Relaxed structures: Pb3Ti2SnO9

One point defect at a time was put into Pb3Ti2SnO9: O vacancy (site 5 of 9); Pb vacancy (site 2 of 3). The perfect cell has 30 atoms. Its lattice was held, and the atoms relaxed.

A neutral O vacancy (site 5 of 9) in Pb3Ti2SnO9 (Pm), 30-atom cell, relaxed in PBEsol (VASP):
29
Lattice="-5.7134 3.9592 0.1564 -5.7134 -3.9592 0.1564 3.4755 0 8.4614" pbc="T T T"
Sn -8.433 -1.98 0.379
Sn -8.426 1.98 0.358
Pb -5.528 -3.919 0.573
Pb -5.528 -0.04 0.573
O -6.86 -1.98 1.633
O -4.226 -1.98 1.59
O -4.24 1.98 1.556
O -6.921 1.98 1.7
O 0.222 -0.024 2.947
O -5.491 0.024 3.103
Ti -5.182 1.98 3.147
Ti -5.342 -1.98 3.235
Pb -2.224 -0.211 3.307
Pb -7.937 0.211 3.463
O -3.959 -1.98 4.417
O -6.793 -1.98 4.516
O -3.996 1.98 4.474
O -2.384 -0.025 5.758
O -8.097 0.025 5.915
Pb 0.75 -0.05 5.855
Ti -2.284 -1.98 6.045
Pb -4.964 0.05 6.011
Ti -2.179 1.98 5.961
O -0.846 -1.98 7.121
O -3.736 1.98 7.142
O -3.764 -1.98 7.161
O -0.881 1.98 7.183
O 0.547 0 8.421
O -5.167 0 8.578

A neutral Pb vacancy (site 2 of 3) in Pb3Ti2SnO9 (Pm), 30-atom cell, relaxed in PBEsol (VASP):
29
Lattice="-5.7134 3.9592 0.1564 -5.7134 -3.9592 0.1564 3.4755 0 8.4614" pbc="T T T"
Sn -2.788 -1.918 0.146
Sn -2.767 1.931 0.167
Pb -5.567 0.09 0.462
O -8.664 0.001 0.635
Pb -10.966 0.007 0.914
O -6.831 2.447 1.402
O -6.842 -2.469 1.453
O -4.222 -1.823 1.618
O -4.198 1.779 1.639
O 0.433 -0.031 2.879
O -5.567 -0.004 3.095
Pb -2.089 0.03 3.194
Ti -5.19 -1.826 3.287
Ti -5.185 1.877 3.322
O -3.835 -1.762 4.437
O -3.812 1.719 4.441
O -0.928 1.838 4.512
O -6.611 2.052 4.668
Pb 0.694 0.081 5.692
Ti -2.274 -1.895 5.935
O -8.256 -0.044 5.855
Ti -2.307 2.159 5.906
O -2.201 -0.086 6.046
Pb -5.136 0.046 5.976
O -3.978 -1.933 7.036
O -3.953 1.87 7.037
O -1.176 -2.396 7.443
O -1.202 2.362 7.487
O 0.192 0.006 8.13
